Relaxed structures: Mn2CoAl

Films of Mn2CoAl with (110) faces were cut to different thicknesses. Each has the bulk's composition, and bare surfaces. The in-plane lattice was held at the bulk's, and all atoms relaxed.

The (110) surface of Mn2CoAl (P4mm), 4.0 Å film, spin-polarized, relaxed in r2SCAN:
8
Lattice="5.9363 0 0 0 4.1692 0 0 0 14.9973" pbc="T T F"
Al 1.737 0 6.042
Mn 4.428 0 6.421
Mn 0.273 2.085 6.563
Co 2.899 2.085 6.73
Co 2.899 0 8.268
Mn 0.273 0 8.435
Mn 4.428 2.085 8.576
Al 1.737 2.085 8.955

The (110) surface of Mn2CoAl (P4mm), 4.0 Å film, spin-polarized, relaxed in PBEsol (doubtful):
8
Lattice="5.6393 0 0 0 3.9952 0 0 0 14.9973" pbc="T T F"
Al 1.622 0 6.215
Mn 4.325 0 6.436
Mn 0.013 1.998 6.627
Co 2.91 1.998 6.673
Co 2.91 0 8.324
Mn 0.013 0 8.37
Mn 4.325 1.998 8.561
Al 1.622 1.998 8.782

The (110) surface of Mn2CoAl (P4mm), 6.0 Å film, spin-polarized, relaxed in r2SCAN:
12
Lattice="5.9363 0 0 0 4.1692 0 0 0 16.9946" pbc="T T F"
Mn 0.143 2.085 6.321
Al 1.749 0 6.378
Mn 4.415 0 6.479
Co 3.025 2.085 6.46
Mn 0.14 0 8.497
Co 3.05 0 8.497
Al 1.737 2.085 8.497
Mn 4.421 2.085 8.497
Mn 4.415 0 10.516
Co 3.025 2.085 10.534
Al 1.749 0 10.616
Mn 0.143 2.085 10.674

The (110) surface of Mn2CoAl (P4mm), 6.0 Å film, spin-polarized, relaxed in PBEsol (doubtful):
12
Lattice="5.6393 0 0 0 3.9952 0 0 0 16.9946" pbc="T T F"
Al 1.607 0 6.322
Mn 4.339 0 6.458
Co 2.932 1.998 6.591
Mn 5.636 1.998 6.563
Co 2.954 0 8.497
Mn 5.631 0 8.497
Al 1.577 1.998 8.497
Mn 4.339 1.998 8.497
Co 2.932 1.998 10.404
Mn 5.636 1.998 10.432
Mn 4.339 0 10.536
Al 1.607 0 10.673

The (110) surface of Mn2CoAl (P4mm), 8.0 Å film, spin-polarized, relaxed in r2SCAN:
16
Lattice="5.9363 0 0 0 4.1692 0 0 0 18.9919" pbc="T T F"
Mn 0.154 2.085 6.256
Al 1.75 0 6.355
Mn 4.405 0 6.427
Co 3.008 2.085 6.415
Mn 0.12 0 8.444
Mn 4.432 2.085 8.428
Co 3.068 0 8.469
Al 1.737 2.085 8.468
Al 1.737 0 10.523
Mn 0.12 2.085 10.548
Co 3.068 2.085 10.523
Mn 4.432 0 10.564
Co 3.008 0 12.577
Al 1.75 2.085 12.637
Mn 4.405 2.085 12.565
Mn 0.154 0 12.735

The (110) surface of Mn2CoAl (P4mm), 8.0 Å film, spin-polarized, relaxed in PBEsol (doubtful):
16
Lattice="5.6393 0 0 0 3.9952 0 0 0 18.9919" pbc="T T F"
Al 1.593 0 6.317
Mn 4.34 0 6.429
Co 2.924 1.998 6.613
Mn 5.623 1.998 6.578
Co 2.966 0 8.437
Mn 5.632 0 8.45
Al 1.573 1.998 8.548
Mn 4.368 1.998 8.52
Al 1.573 0 10.444
Mn 4.368 0 10.471
Mn 5.632 1.998 10.541
Co 2.966 1.998 10.555
Co 2.924 0 12.379
Mn 5.623 0 12.414
Mn 4.34 1.998 12.562
Al 1.593 1.998 12.675
